Relaxed structures: La6GaSn2

The outermost plane of La on both faces of a (10-10) film of La6GaSn2 was replaced by Sc, Ce or Nd. The film has 9 atoms in its cell. They relaxed, at the in-plane lattice that an earlier step gave it.

A (10-10) film of La6GaSn2, about 7 Å thick (on the ordered crystal's own axes), relaxed in PBEsol:
9
Lattice="8.1481 0 0 0 4.7964 0 0 0 19.0183" pbc="T T F"
La 3.893 0 6.846
Sn 1.901 2.398 7.281
La 6.82 2.398 7.73
La 1.117 0 9.509
Ga 6.059 0 9.509
La 4.304 2.398 9.509
La 6.82 2.398 11.288
Sn 1.901 2.398 11.737
La 3.893 0 12.173

A (10-10) film of La6GaSn2, about 7 Å thick (on the ordered crystal's own axes), relaxed in r2SCAN:
9
Lattice="8.1481 0 0 0 4.7964 0 0 0 19.0183" pbc="T T F"
La 3.866 0 6.641
Sn 1.904 2.398 7.199
La 6.832 2.398 7.681
La 1.147 0 9.509
Ga 6.074 0 9.509
La 4.282 2.398 9.509
La 6.832 2.398 11.337
Sn 1.904 2.398 11.819
La 3.866 0 12.377

A (10-10) film of La6GaSn2, about 7 Å thick (on the ordered crystal's own axes), with Sc for the outermost La, relaxed in PBEsol:
9
Lattice="8.1481 0 0 0 4.7964 0 0 0 18.3293" pbc="T T F"
Sc 3.75 0 7.03
Sn 2.01 2.398 6.967
La 6.803 2.398 7.262
La 1.112 0 9.165
Ga 6.125 0 9.165
La 4.345 2.398 9.165
La 6.803 2.398 11.067
Sc 3.75 0 11.299
Sn 2.01 2.398 11.362

A (10-10) film of La6GaSn2, about 7 Å thick (on the ordered crystal's own axes), with Sc for the outermost La, relaxed in r2SCAN:
9
Lattice="8.1481 0 0 0 4.7964 0 0 0 18.3293" pbc="T T F"
Sc 3.749 0 6.946
Sn 2.006 2.398 6.879
La 6.796 2.398 7.179
La 1.133 0 9.165
Ga 6.148 0 9.165
La 4.325 2.398 9.165
La 6.796 2.398 11.151
Sc 3.749 0 11.383
Sn 2.006 2.398 11.45

A (10-10) film of La6GaSn2, about 7 Å thick (on the ordered crystal's own axes), with Ce for the outermost La, spin-polarized, relaxed in PBEsol:
9
Lattice="8.1481 0 0 0 4.7964 0 0 0 18.3293" pbc="T T F"
Ce 3.885 0 6.717
Sn 1.899 2.398 6.954
La 6.812 2.398 7.259
La 1.092 0 9.165
Ga 6.105 0 9.165
La 4.319 2.398 9.165
La 6.812 2.398 11.07
Sn 1.899 2.398 11.376
Ce 3.885 0 11.612

A (10-10) film of La6GaSn2, about 7 Å thick (on the ordered crystal's own axes), with Ce for the outermost La, spin-polarized, relaxed in r2SCAN (doubtful):
9
Lattice="8.1481 0 0 0 4.7964 0 0 0 18.3293" pbc="T T F"
Ce 3.91 0 6.294
Sn 1.901 2.398 6.754
La 6.906 2.398 7.191
La 1.137 0 9.165
Ga 6.059 0 9.165
La 4.078 2.398 9.165
La 6.906 2.398 11.138
Sn 1.901 2.398 11.575
Ce 3.91 0 12.035
